Relaxed structures: MgGe3O7

In MgGe3O7, every Mg atom was replaced by Zn or Sn. Each began in the structure of MgGe3O7, and the atoms and the lattice relaxed within its symmetry.

MgGe3O7 (C2), unstable to distortion according to a learned potential, relaxed in PBEsol (VASP):
{"group": "C2", "cell": {"a": 6.488, "b": 8.169, "c": 4.755, "beta": 102.85}, "sites": [["Ge", "2a", 0, 0.3275, 0], ["Ge", "4c", 0.222, 0.9932, 0.4112], ["Mg", "2a", 0, 0.7085, 0], ["O", "2b", 0, 0.8998, 0.5], ["O", "4c", 0.09, 0.5131, 0.2598], ["O", "4c", 0.1713, 0.1846, 0.2506], ["O", "4c", 0.2424, 0.3412, 0.8394]]}

ZnGe3O7 (C2), unstable to distortion according to a learned potential, relaxed in PBEsol (VASP):
{"group": "C2", "cell": {"a": 6.59, "b": 8.051, "c": 4.758, "beta": 104.24}, "sites": [["Ge", "2a", 0, 0.3278, 0], ["Ge", "4c", 0.2155, 0.9894, 0.4103], ["O", "2b", 0, 0.8909, 0.5], ["O", "4c", 0.0868, 0.5128, 0.264], ["O", "4c", 0.1512, 0.1875, 0.2736], ["O", "4c", 0.2494, 0.3459, 0.8582], ["Zn", "2a", 0, 0.7102, 0]]}

SnGe3O7 (C2), relaxed in PBEsol (VASP):
{"group": "C2", "cell": {"a": 6.932, "b": 8.161, "c": 4.734, "beta": 99.09}, "sites": [["Ge", "2a", 0, 0.3231, 0], ["Ge", "4c", 0.2254, 0.9981, 0.4282], ["O", "2b", 0, 0.9153, 0.5], ["O", "4c", 0.1206, 0.5117, 0.2368], ["O", "4c", 0.1819, 0.3309, 0.7522], ["O", "4c", 0.1864, 0.173, 0.2095], ["Sn", "2a", 0, 0.7342, 0]]}
